Cubic Cs2SrCaCl6 from first principles

This crystal was modelled from Cs2SrCdCl6 (Fm-3m) by replacing Cd by Ca.

We optimised the atoms and lattice with plane-wave HSE06 in VASP, keeping the symmetry. For comparison we relaxed it with r2SCAN (VASP) and the machine-learned potential PET-MAD-S 1.6+D3(BJ).

Computing times, on virtual CPUs of a shared Intel Xeon server
Method | k-points | One run
HSE06 (VASP) | 3×3×3 | not given
r2SCAN (VASP) | 4×4×4 | not given
r2SCAN+D3(BJ) (GPAW) | 4×4×4 | 9.5 min on 2 CPUs
TASK (GPAW) | 4×4×4 | 6.2 min on 2 CPUs
DD-RSH-CAM (VASP) | 2×2×2 | not given
PET-MAD-S 1.6+D3(BJ) | n/a | under 1 s on 1 CPU
One run is the wall time to compute the 10-atom cell from scratch, at fixed geometry with those k-points, plus any analysis of its bands, orbitals and charges, which differs between methods. One run of DD-RSH-CAM (VASP) leaves out the run for its permittivity. Semilocal runs correct the energies, forces and stresses of HSE06 (VASP) for a coarse k-mesh, and a single run's time leaves them out.

{"space_group": "Fm-3m (No. 225)", "abc_angstrom": [11.133, 11.133, 11.133], "angles": [90, 90, 90], "sites": [["Cl", "24e", 0, 0, 0.2558], ["Sr", "4a", 0, 0, 0], ["Ca", "4b", 0, 0, 0.5], ["Cs", "8c", 0.25, 0.25, 0.25]]}

Property | Method and value
Band gap (eV) | HSE06 gives 6.49, r2SCAN gives 5.94
Formation energy (eV/atom) | HSE06 gives −2.426, r2SCAN gives −2.606, PET-MAD-S 1.6+D3(BJ) gives −2.699
Volume per atom (Å³) | HSE06 gives 34.50, r2SCAN gives 33.94, PET-MAD-S 1.6+D3(BJ) gives 33.28
Bulk modulus (GPa) | PET-MAD-S 1.6+D3(BJ) gives 26
Harmonic-mean electron mass (m_e) | r2SCAN gives 0.409
Shear modulus (GPa) | PET-MAD-S 1.6+D3(BJ) gives 13

In HSE06 the gap is direct; the valence edge is mainly Cl p; the conduction edge is mainly Cl s and Cs s. TASK in the program GPAW disagrees on the harmonic-mean electron mass, giving 0.868 m_e. The hybrid DD-RSH-CAM in the program VASP disagrees on the band gap, giving 8.51 eV.

At 0 K, PBEsol in the program VASP finds it unstable, with imaginary vibration at the zone centre (down to 44i cm⁻¹).